Relaxed structures: Sn5S2Se2Te

Biaxial strain was applied to Sn5S2Se2Te in the (10-10) plane. Positive strain is tensile. Indices refer to the conventional cell of the ordered crystal (R3m). The atoms and the rest of the lattice relaxed, so that the only stress is the imposed one.

Sn5S2Se2Te (R3m), relaxed in HSE06 (VASP):
{"group": "R3m", "cell": {"a": 4.223, "c": 53.164}, "sites": [["S", "3a", 0, 0, 0.0977], ["S", "3a", 0, 0, 0.4934], ["Se", "3a", 0, 0, 0.2999], ["Se", "3a", 0, 0, 0.7001], ["Sn", "3a", 0, 0, 0.0049], ["Sn", "3a", 0, 0, 0.1965], ["Sn", "3a", 0, 0, 0.4053], ["Sn", "3a", 0, 0, 0.6048], ["Sn", "3a", 0, 0, 0.8009], ["Te", "3a", 0, 0, 0.8965]]}

Sn5S2Se2Te (R3m), relaxed in GAM (VASP) (doubtful: it relaxed to a cell whose proportions differ from the given one's by over 8%):
{"group": "R3m", "cell": {"a": 4.306, "c": 61.831}, "sites": [["S", "3a", 0, 0, 0.0947], ["S", "3a", 0, 0, 0.4903], ["Se", "3a", 0, 0, 0.2972], ["Se", "3a", 0, 0, 0.6976], ["Sn", "3a", 0, 0, 0.0077], ["Sn", "3a", 0, 0, 0.1998], ["Sn", "3a", 0, 0, 0.4079], ["Sn", "3a", 0, 0, 0.6074], ["Sn", "3a", 0, 0, 0.8035], ["Te", "3a", 0, 0, 0.8939]]}

Sn5S2Se2Te (R3m), -0.8% biaxial strain in the (10-10) plane, relaxed in HSE06 (VASP) (doubtful: the cells may differ in a second way, such as a distortion that only some of them made, so their differences needn't come from the stated change):
{"group": "Cm", "cell": {"a": 7.481, "b": 4.189, "c": 17.684, "beta": 96.59}, "sites": [["S", "2a", 0.022, 0.5, 0.5156], ["S", "2a", 0.4203, 0.5, 0.7033], ["Se", "2a", 0.2143, 0.5, 0.0976], ["Se", "2a", 0.3146, 0, 0.897], ["Sn", "2a", 0.0787, 0.5, 0.7873], ["Sn", "2a", 0.177, 0, 0.6002], ["Sn", "2a", 0.2891, 0.5, 0.4136], ["Sn", "2a", 0.3872, 0, 0.1886], ["Sn", "2a", 0.4854, 0.5, 0.9885], ["Te", "2a", 0.1114, 0, 0.3083]]}

Sn5S2Se2Te (R3m), -0.8% biaxial strain in the (10-10) plane, relaxed in r2SCAN (VASP) (doubtful: the cells may differ in a second way, such as a distortion that only some of them made, so their differences needn't come from the stated change):
{"group": "Cm", "cell": {"a": 7.564, "b": 4.2, "c": 17.781, "beta": 96.11}, "sites": [["S", "2a", 0.0252, 0.5, 0.5159], ["S", "2a", 0.4241, 0.5, 0.7035], ["Se", "2a", 0.2179, 0.5, 0.0977], ["Se", "2a", 0.318, 0, 0.897], ["Sn", "2a", 0.076, 0.5, 0.7872], ["Sn", "2a", 0.1735, 0, 0.6001], ["Sn", "2a", 0.2851, 0.5, 0.4135], ["Sn", "2a", 0.385, 0, 0.1886], ["Sn", "2a", 0.4824, 0.5, 0.9884], ["Te", "2a", 0.113, 0, 0.3083]]}

Sn5S2Se2Te (R3m), -0.8% biaxial strain in the (10-10) plane, relaxed in GAM (VASP):
{"group": "Cm", "cell": {"a": 7.509, "b": 4.272, "c": 20.557, "beta": 96.43}, "sites": [["S", "2a", 0.0077, 0.5, 0.5287], ["S", "2a", 0.4059, 0.5, 0.7155], ["Se", "2a", 0.2051, 0.5, 0.1079], ["Se", "2a", 0.3059, 0, 0.9066], ["Sn", "2a", 0.0889, 0.5, 0.7765], ["Sn", "2a", 0.1913, 0, 0.59], ["Sn", "2a", 0.3003, 0.5, 0.4013], ["Sn", "2a", 0.3937, 0, 0.1781], ["Sn", "2a", 0.4942, 0.5, 0.9772], ["Te", "2a", 0.1069, 0, 0.3181]]}

Sn5S2Se2Te (R3m), +0.8% biaxial strain in the (10-10) plane, relaxed in HSE06 (VASP):
{"group": "Cm", "cell": {"a": 7.27, "b": 4.257, "c": 18.039, "beta": 98.19}, "sites": [["S", "2a", 0.0059, 0.5, 0.5203], ["S", "2a", 0.4015, 0.5, 0.7077], ["Se", "2a", 0.1987, 0.5, 0.1009], ["Se", "2a", 0.2988, 0, 0.9004], ["Sn", "2a", 0.0976, 0.5, 0.7837], ["Sn", "2a", 0.2014, 0, 0.5967], ["Sn", "2a", 0.3028, 0.5, 0.4097], ["Sn", "2a", 0.3951, 0, 0.1851], ["Sn", "2a", 0.4959, 0.5, 0.9849], ["Te", "2a", 0.1023, 0, 0.3107]]}

Sn5S2Se2Te (R3m), +0.8% biaxial strain in the (10-10) plane, relaxed in PBEsol (VASP):
{"group": "Cm", "cell": {"a": 7.221, "b": 4.234, "c": 17.392, "beta": 98.35}, "sites": [["S", "2a", 0.1006, 0, 0.3019], ["S", "2a", 0.496, 0, 0.4871], ["Se", "2a", 0.2026, 0.5, 0.1085], ["Se", "2a", 0.3023, 0, 0.9071], ["Sn", "2a", 0.0022, 0, 0.0088], ["Sn", "2a", 0.1025, 0.5, 0.8077], ["Sn", "2a", 0.1946, 0, 0.58], ["Sn", "2a", 0.2987, 0.5, 0.3956], ["Sn", "2a", 0.4024, 0, 0.2105], ["Te", "2a", 0.398, 0.5, 0.6928]]}

Sn5S2Se2Te (R3m), +0.8% biaxial strain in the (10-10) plane, relaxed in r2SCAN (VASP):
{"group": "Cm", "cell": {"a": 7.28, "b": 4.267, "c": 18.16, "beta": 98.24}, "sites": [["S", "2a", 0.0989, 0, 0.2919], ["S", "2a", 0.494, 0, 0.4789], ["Se", "2a", 0.2019, 0.5, 0.0996], ["Se", "2a", 0.3017, 0, 0.8989], ["Sn", "2a", 0.0041, 0, 0.0156], ["Sn", "2a", 0.1048, 0.5, 0.8152], ["Sn", "2a", 0.1966, 0, 0.5906], ["Sn", "2a", 0.298, 0.5, 0.4035], ["Sn", "2a", 0.4023, 0, 0.2168], ["Te", "2a", 0.3977, 0.5, 0.689]]}

Sn5S2Se2Te (R3m), +0.8% biaxial strain in the (10-10) plane, relaxed in GAM (VASP):
{"group": "Cm", "cell": {"a": 7.407, "b": 4.341, "c": 20.938, "beta": 97.47}, "sites": [["S", "2a", 0.0955, 0, 0.2836], ["S", "2a", 0.49, 0, 0.4707], ["Se", "2a", 0.2, 0.5, 0.0925], ["Se", "2a", 0.2998, 0, 0.8911], ["Sn", "2a", 0.008, 0, 0.0234], ["Sn", "2a", 0.1079, 0.5, 0.8224], ["Sn", "2a", 0.1988, 0, 0.5998], ["Sn", "2a", 0.3, 0.5, 0.4109], ["Sn", "2a", 0.4054, 0, 0.224], ["Te", "2a", 0.3946, 0.5, 0.6815]]}

Sn5S2Se2Te (R3m), +1.6% biaxial strain in the (10-10) plane, relaxed in HSE06 (VASP):
{"group": "Cm", "cell": {"a": 7.23, "b": 4.291, "c": 18.193, "beta": 98.45}, "sites": [["S", "2a", 0.0055, 0.5, 0.5209], ["S", "2a", 0.4015, 0.5, 0.7084], ["Se", "2a", 0.1985, 0.5, 0.1016], ["Se", "2a", 0.2987, 0, 0.901], ["Sn", "2a", 0.0987, 0.5, 0.7832], ["Sn", "2a", 0.2014, 0, 0.5961], ["Sn", "2a", 0.3018, 0.5, 0.4088], ["Sn", "2a", 0.3954, 0, 0.1845], ["Sn", "2a", 0.4967, 0.5, 0.9843], ["Te", "2a", 0.1016, 0, 0.3112]]}

Sn5S2Se2Te (R3m), +1.6% biaxial strain in the (10-10) plane, relaxed in PBEsol (VASP):
{"group": "Cm", "cell": {"a": 7.166, "b": 4.268, "c": 17.541, "beta": 98.6}, "sites": [["S", "2a", 0.0033, 0.5, 0.5138], ["S", "2a", 0.3991, 0.5, 0.6993], ["Se", "2a", 0.1974, 0.5, 0.094], ["Se", "2a", 0.2974, 0, 0.8926], ["Sn", "2a", 0.0991, 0.5, 0.7886], ["Sn", "2a", 0.2019, 0, 0.6035], ["Sn", "2a", 0.3045, 0.5, 0.4188], ["Sn", "2a", 0.3975, 0, 0.1913], ["Sn", "2a", 0.4985, 0.5, 0.9903], ["Te", "2a", 0.1014, 0, 0.3077]]}

Sn5S2Se2Te (R3m), +1.6% biaxial strain in the (10-10) plane, relaxed in r2SCAN (VASP):
{"group": "Cm", "cell": {"a": 7.241, "b": 4.301, "c": 18.316, "beta": 98.53}, "sites": [["S", "2a", 0.0053, 0.5, 0.5217], ["S", "2a", 0.4011, 0.5, 0.7088], ["Se", "2a", 0.198, 0.5, 0.1019], ["Se", "2a", 0.2982, 0, 0.901], ["Sn", "2a", 0.099, 0.5, 0.7826], ["Sn", "2a", 0.2021, 0, 0.5958], ["Sn", "2a", 0.3026, 0.5, 0.4086], ["Sn", "2a", 0.3957, 0, 0.1842], ["Sn", "2a", 0.4968, 0.5, 0.9837], ["Te", "2a", 0.1014, 0, 0.3116]]}

Sn5S2Se2Te (R3m), +1.6% biaxial strain in the (10-10) plane, relaxed in GAM (VASP):
{"group": "Cm", "cell": {"a": 7.361, "b": 4.376, "c": 21.121, "beta": 97.86}, "sites": [["S", "2a", 0.0955, 0, 0.2832], ["S", "2a", 0.4923, 0, 0.4704], ["Se", "2a", 0.1993, 0.5, 0.0922], ["Se", "2a", 0.2996, 0, 0.8907], ["Sn", "2a", 0.006, 0, 0.0238], ["Sn", "2a", 0.1069, 0.5, 0.8226], ["Sn", "2a", 0.2005, 0, 0.6004], ["Sn", "2a", 0.3003, 0.5, 0.4111], ["Sn", "2a", 0.4031, 0, 0.2242], ["Te", "2a", 0.3965, 0.5, 0.6813]]}

Sn5S2Se2Te (R3m), +1.6% biaxial strain in the (10-10) plane, other dimensions held, relaxed in HSE06 (VASP):
{"group": "Cm", "cell": {"a": 7.315, "b": 4.291, "c": 18.162, "beta": 97.72}, "sites": [["S", "2a", 0.0067, 0.5, 0.5212], ["S", "2a", 0.4042, 0.5, 0.7088], ["Se", "2a", 0.2012, 0.5, 0.1021], ["Se", "2a", 0.3021, 0, 0.9015], ["Sn", "2a", 0.0961, 0.5, 0.7828], ["Sn", "2a", 0.1977, 0, 0.5956], ["Sn", "2a", 0.2997, 0.5, 0.4084], ["Sn", "2a", 0.3944, 0, 0.1842], ["Sn", "2a", 0.4952, 0.5, 0.9841], ["Te", "2a", 0.1027, 0, 0.3114]]}

Sn5S2Se2Te (R3m), +1.6% biaxial strain in the (10-10) plane, other dimensions held, relaxed in PBEsol (VASP):
{"group": "Cm", "cell": {"a": 7.276, "b": 4.268, "c": 17.513, "beta": 97.96}, "sites": [["S", "2a", 0.0083, 0.5, 0.5156], ["S", "2a", 0.4047, 0.5, 0.7013], ["Se", "2a", 0.2017, 0.5, 0.0954], ["Se", "2a", 0.3018, 0, 0.8942], ["Sn", "2a", 0.0931, 0.5, 0.7873], ["Sn", "2a", 0.1948, 0, 0.6019], ["Sn", "2a", 0.3009, 0.5, 0.4171], ["Sn", "2a", 0.3953, 0, 0.1897], ["Sn", "2a", 0.4951, 0.5, 0.9889], ["Te", "2a", 0.1042, 0, 0.3085]]}

Sn5S2Se2Te (R3m), +1.6% biaxial strain in the (10-10) plane, other dimensions held, relaxed in r2SCAN (VASP):
{"group": "Cm", "cell": {"a": 7.332, "b": 4.301, "c": 18.28, "beta": 97.68}, "sites": [["S", "2a", 0.0071, 0.5, 0.5221], ["S", "2a", 0.4045, 0.5, 0.7094], ["Se", "2a", 0.2017, 0.5, 0.1023], ["Se", "2a", 0.3021, 0, 0.9016], ["Sn", "2a", 0.0952, 0.5, 0.7822], ["Sn", "2a", 0.1967, 0, 0.5953], ["Sn", "2a", 0.2995, 0.5, 0.4082], ["Sn", "2a", 0.3949, 0, 0.1838], ["Sn", "2a", 0.4955, 0.5, 0.9834], ["Te", "2a", 0.1029, 0, 0.3118]]}

Sn5S2Se2Te (R3m), +1.6% biaxial strain in the (10-10) plane, other dimensions held, relaxed in GAM (VASP):
{"group": "Cm", "cell": {"a": 7.46, "b": 4.376, "c": 21.073, "beta": 96.78}, "sites": [["S", "2a", 0.0102, 0.5, 0.5301], ["S", "2a", 0.4057, 0.5, 0.717], ["Se", "2a", 0.2037, 0.5, 0.1095], ["Se", "2a", 0.3021, 0, 0.9077], ["Sn", "2a", 0.0934, 0.5, 0.7753], ["Sn", "2a", 0.1978, 0, 0.5886], ["Sn", "2a", 0.2979, 0.5, 0.3998], ["Sn", "2a", 0.3925, 0, 0.177], ["Sn", "2a", 0.4911, 0.5, 0.9756], ["Te", "2a", 0.1057, 0, 0.3193]]}
